Relaxed structures: Ge5HfN8

In Ge5HfN8, one N atom in 16 (site 1 of 8) was replaced by C, O or S. All runs used one cell of 28 atoms, in which the atoms and the lattice relaxed.

C substituting for N (site 1 of 8) in Ge5HfN8 (Pm), 1 in 16, spin-polarized, relaxed in PBE:
28
Lattice="0 -6.3216 0 8.248 0 -0.1102 4.0286 3.1608 7.2783" pbc="T T T"
N 2.633 -4.737 0.165
N 2.633 -1.584 0.165
Ge 2.665 -3.161 1.17
Ge 2.631 0 1.162
Ge 5.791 -3.161 1.601
Ge 5.826 0 1.58
N 6.668 -4.727 2.064
N 6.668 -1.595 2.064
N 9.409 0 2.146
N 9.495 -3.161 2.207
N 4.085 -3.161 2.396
C 4.091 0 2.399
Hf 8.52 -4.736 2.912
Hf 8.52 -1.586 2.912
Ge 3.778 -3.161 4.283
Ge 3.788 0 4.318
N 2.831 -1.582 4.783
N 2.831 1.582 4.783
N 8.149 -1.582 4.93
N 8.149 1.582 4.93
N 5.496 -3.161 5.089
N 5.496 0 5.139
Ge 6.416 -1.578 5.595
Ge 6.416 1.578 5.595
Ge 9.667 -1.583 5.992
Ge 9.667 1.583 5.992
N 9.807 -3.161 6.98
N 9.75 0 6.999

O substituting for N (site 1 of 8) in Ge5HfN8 (Pm), 1 in 16, relaxed in PBE:
28
Lattice="0 -6.3747 0 8.131 0 -0.1915 3.9004 3.1874 7.303" pbc="T T T"
N 2.593 -4.772 0.134
N 2.593 -1.603 0.134
Ge 2.604 -3.187 1.147
Ge 2.579 0 1.07
Ge 5.801 0 1.525
Ge 5.712 -3.187 1.591
N 6.567 -4.784 2.087
N 9.302 -3.187 2.092
N 6.567 -1.591 2.087
O 4.054 0 2.218
N 1.26 0 2.331
N 4.005 -3.187 2.372
Hf 8.463 -4.784 2.918
Hf 8.463 -1.59 2.918
Ge 3.644 -3.187 4.243
Ge 3.615 0 4.309
N 2.636 -1.625 4.715
N 2.636 1.625 4.715
N 7.963 -1.596 4.915
N 7.963 1.596 4.915
N 5.322 -3.187 5.115
N 5.323 0 5.122
Ge 6.24 -1.59 5.576
Ge 6.24 1.59 5.576
Ge 9.47 -1.597 5.979
Ge 9.47 1.597 5.979
N 9.623 -3.187 6.975
N 9.603 0 6.994

S substituting for N (site 1 of 8) in Ge5HfN8 (Pm), 1 in 16, relaxed in PBE:
28
Lattice="0 -6.4196 0 8.2936 0 -0.1551 4.0129 3.2098 7.4087" pbc="T T T"
N 2.509 -4.782 0.114
N 2.509 -1.637 0.114
Ge 2.386 0 0.976
Ge 2.685 -3.21 1.18
Ge 6.149 0 1.472
Ge 5.844 -3.21 1.597
N 6.81 -4.769 2.027
N 6.81 -1.65 2.027
N 9.427 0 2.156
N 1.327 -3.21 2.436
N 4.137 -3.21 2.382
S 4.103 0 2.434
Hf 8.622 -4.793 2.99
Hf 8.622 -1.627 2.99
Ge 3.769 -3.21 4.296
Ge 3.714 0 4.705
N 2.779 -1.615 4.915
N 2.779 1.615 4.915
N 8.153 -1.612 5.006
N 8.153 1.612 5.006
N 5.502 -3.21 5.136
N 5.517 0 5.178
Ge 6.411 -1.609 5.654
Ge 6.411 1.609 5.654
Ge 9.66 -1.599 6.087
Ge 9.66 1.599 6.087
N 9.808 -3.21 7.065
N 9.741 0 7.109
